Relaxed structures: HfSnP2I2

In HfSnP2I2, every Hf atom was replaced by Ti or Zr. Each began in the structure of HfSnP2I2, and the atoms and the lattice relaxed within its symmetry.

TiSnP2I2 (Pm), held on the lattice of HfSnP2I2, relaxed in PBE+D3(BJ) (VASP):
{"group": "Pm", "cell": {"a": 6.091, "b": 3.874, "c": 7.024, "beta": 91.35}, "sites": [["I", "1a", 0.7421, 0, 0.6928], ["I", "1b", 0.2475, 0.5, 0.8723], ["P", "1a", 0.2687, 0, 0.3037], ["P", "1b", 0.7433, 0.5, 0.1503], ["Sn", "1b", 0.0316, 0.5, 0.4227], ["Ti", "1a", 0.9668, 0, 0.0582]]}
